Relaxed structures: MgNiH2

Biaxial strain was applied to MgNiH2 in the (001) plane. Positive strain is tensile. Indices refer to the conventional cell of the ordered crystal (P4/mmm). The atoms and the rest of the lattice relaxed, so that the only stress is the imposed one.

MgNiH2 (P4/mmm), relaxed in PBEsol (Quantum ESPRESSO) (doubtful):
{"group": "P4/mmm", "cell": {"a": 3.252, "c": 3.152}, "sites": [["H", "2e", 0, 0.5, 0.5], ["Mg", "1a", 0, 0, 0], ["Ni", "1d", 0.5, 0.5, 0.5]]}

MgNiH2 (P4/mmm), +1% biaxial strain in the (001) plane, relaxed in PBEsol (Quantum ESPRESSO) (doubtful):
{"group": "P4/mmm", "cell": {"a": 3.285, "c": 3.124}, "sites": [["H", "2e", 0, 0.5, 0.5], ["Mg", "1a", 0, 0, 0], ["Ni", "1d", 0.5, 0.5, 0.5]]}

MgNiH2 (P4/mmm), +2% biaxial strain in the (001) plane, relaxed in PBEsol (Quantum ESPRESSO) (doubtful):
{"group": "P4/mmm", "cell": {"a": 3.317, "c": 3.097}, "sites": [["H", "2e", 0, 0.5, 0.5], ["Mg", "1a", 0, 0, 0], ["Ni", "1d", 0.5, 0.5, 0.5]]}

MgNiH2 (P4/mmm), +3% biaxial strain in the (001) plane, relaxed in PBEsol (Quantum ESPRESSO) (doubtful):
{"group": "P4/mmm", "cell": {"a": 3.35, "c": 3.075}, "sites": [["H", "2e", 0, 0.5, 0.5], ["Mg", "1a", 0, 0, 0], ["Ni", "1d", 0.5, 0.5, 0.5]]}

MgNiH2 (P4/mmm), +3% biaxial strain in the (001) plane, other dimensions held, relaxed in PBEsol (Quantum ESPRESSO) (doubtful):
{"group": "P4/mmm", "cell": {"a": 3.35, "c": 3.152}, "sites": [["H", "2e", 0, 0.5, 0.5], ["Mg", "1a", 0, 0, 0], ["Ni", "1d", 0.5, 0.5, 0.5]]}
